Crystal record: Y2CuAl3 (Cm)

The starting structure is a calculated one from the Alexandria database (agm005682165).

We optimised the atoms and lattice with plane-wave r2SCAN, keeping the symmetry. For comparison we relaxed it with the hybrid HSE06.

Computing times, on virtual CPUs of a shared AMD EPYC server
Method | k-points | One run
r2SCAN | 10×10×7 | 88 s on 1 CPU
r2SCAN+SOC | 10×10×7 | 2.5 min on 2 CPUs
HSE12s | 8×8×6 | 75 s on 4 CPUs
HSE06 | 8×8×6 | 75 s on 4 CPUs
One run is the wall time to compute the 6-atom cell from scratch, at fixed geometry with those k-points, plus any analysis of its bands, orbitals and charges, which differs between methods.

The plasma energy is the unscreened one, from the bands' slopes on the Fermi surface, which was sampled on a fine grid of its own, and not on the k-mesh. It is not the plasmon's energy, which is shifted by transitions between bands. Among metals that have been measured, Drude fits to optical data mostly come within 10% of such values for simple and noble metals. They are up to about 40% lower for transition metals and their compounds, and lower still for strongly correlated ones. The mean over directions is a root mean square. The resistivity is only the part that phonons cause in a perfect, ordered crystal, by the Boltzmann equation with harmonic phonons and no thermal expansion. In tests, half of 74 compounds measured 1.1 to 2 times r2SCAN's value, or 1.2 to 2.1 times PBEsol's, in part from their defects. A quarter measured more, carbides often several times as much, and a few about a third less than was computed. The mean over directions is the inverse of the mean conductivity, and is near a polycrystal's value. HSE06 tends to make a metal's bands too wide and its moments too large, so a GGA is often nearer to measurement.

The crystal is monoclinic (Cm). Its primitive cell in extended XYZ format, in Å:
6
Lattice="5.1889 -2.2277 -0.0107 5.1889 2.2277 -0.0107 -4.8674 0 5.2728" pbc="T T T"
Al 2.512 0 4.3
Al 3.123 0 0.13
Al 0.11 0 3.13
Cu 4.411 0 2.304
Y 5.507 0 5.248
Y 7.501 0 2.196

Method | Formation energy (eV/atom) | Volume per atom (Å³) | Resistivity from phonons at 300 K (mean over directions), in μΩ cm | Drude plasma energy (mean over directions), in eV
r2SCAN | −0.514 | 20.28 | 44.9 | 3.31
HSE06 | −0.530 | 20.45 | n/a | n/a

It has no band gap in r2SCAN. It has none in HSE12s or HSE06 either.

At 0 K, r2SCAN finds no imaginary vibration in a supercell of 192 atoms.